Crystal record: Ti4Ru6Bi2SbAs (Cm)

This crystal was modelled from Ti2Ru3Sb2 (R3m) by making a 1 + 1 superlattice of Sb and Bi (0001) planes (on the ordered crystal's own axes), then replacing 50% of the Sb by As in an ordered pattern.

Method
Structure relaxed by HSE06 in the program VASP. Relaxed separately: r2SCAN (VASP) and the machine-learned potential PET-OMAD-S+D3(BJ).

Computing times, on virtual CPUs of a shared AMD EPYC server
Method | k-points | One run
HSE06 (VASP) | 3×3×2 | 36 min on 16 CPUs
r2SCAN (VASP) | 6×6×3 | 4.7 min on 8 CPUs
r2SCAN+rVV10 (VASP) | 6×6×3 | 7.3 min on 4 CPUs
PET-OMAD-S+D3(BJ) | n/a | under 1 s on 1 CPU
One run is the wall time to compute the 14-atom cell from scratch, at fixed geometry with those k-points, plus any analysis of its bands, orbitals and charges, which differs between methods. Semilocal runs correct the energies, forces and stresses of HSE06 (VASP) for a coarse k-mesh, and a single run's time leaves them out.

Spin-orbit coupling is left out of the properties listed below, though the crystal holds Bi and Sb. The HSE06 k-mesh is coarse, which can put its gap about 0.1 eV off.

Structure
The crystal is monoclinic (Cm). Its primitive cell in fractional coordinates:
a, b, c = 4.378, 7.426, 7.595 Å; α, β, γ = 99.87°, 90°, 107.15°
Ti 0.9967 0.9934 0.9913
Ti 0.4946 0.9892 0.5059
Ti 0.2656 0.5313 0.7521
Ti 0.765 0.5299 0.2588
Ru 0.3179 0.6357 0.4452
Ru 0.8182 0.6364 0.9326
Ru 0.5719 0.1437 0.1895
Ru 0.0648 0.1295 0.6888
Ru 0.6971 0.3942 0.5647
Ru 0.1961 0.3921 0.0661
Bi 0.1161 0.2323 0.3728
Bi 0.6199 0.2399 0.8724
As 0.8848 0.7696 0.6289
Sb 0.3872 0.7744 0.1296

Properties
Property | HSE06 | r2SCAN | PET-OMAD-S+D3(BJ)
Band gap (eV) | 0.96 | 0.44 | n/a
Formation energy (eV/atom) | −0.592 | −0.419 | −0.377
Volume per atom (Å³) | 16.58 | 16.94 | 16.05
Bulk modulus (GPa) | n/a | n/a | 187

In HSE06 the valence edge is mainly Ti d.

Stability
At 0 K, PET-OMAD-S+D3(BJ) finds no imaginary vibration in a supercell of 28 atoms. Its HSE06 energy of mixing from Ti2Ru3BiSb and Ti2Ru3BiAs in the R3m structure is +4 meV/atom.